NaLaAg10 (P6/mmm)

This crystal was modelled from NaYPd10 (P6/mmm; itself made from CaPt5 by substitution) by replacing Y by La, then replacing Pd by Ag.

Method
We optimised the atoms and lattice with plane-wave PBEsol in VASP, keeping the symmetry. For comparison we relaxed it with the machine-learned potential PET-OMat-S.

Computing times, on virtual CPUs of a shared server
Method | k-points | One run
PBEsol (VASP) | 7×7×4 | 2.3 min on 4 CPUs
PET-OMat-S | n/a | under 1 s on 1 CPU
One run is the wall time to compute the 12-atom cell from scratch, at fixed geometry with those k-points, plus any analysis of its bands, orbitals and charges, which differs between methods.

The density of states is a broadened average over interpolated bands, and can be 20% or more from the value at the Fermi level itself.

Structure
data_NaLaAg10
_symmetry_space_group_name_H-M 'P6/mmm'
_symmetry_Int_Tables_number 191
_cell_length_a 5.511
_cell_length_b 5.511
_cell_length_c 9.182
_cell_angle_alpha 90
_cell_angle_beta 90
_cell_angle_gamma 120
loop_
_atom_site_label
_atom_site_fract_x
_atom_site_fract_y
_atom_site_fract_z
Na1 0 0 0.5
La1 0 0 0
Ag1 0.3333 0.6667 0
Ag2 0 0.5 0.2504
Ag3 0.3333 0.6667 0.5

Properties
Method | Formation energy (eV/atom) | Volume per atom (Å³) | Bulk modulus (GPa) | Density of states within 0.4 eV of E_F (states/eV per atom)
PBEsol | −0.070 | 20.12 | n/a | 0.40
PET-OMat-S | −0.101 | 21.54 | 64 | n/a

It has no band gap in PBEsol, and the states at the Fermi level are mainly Ag p and Ag d.

Stability
At 0 K, PET-OMat-S finds no imaginary vibration in a supercell of 48 atoms.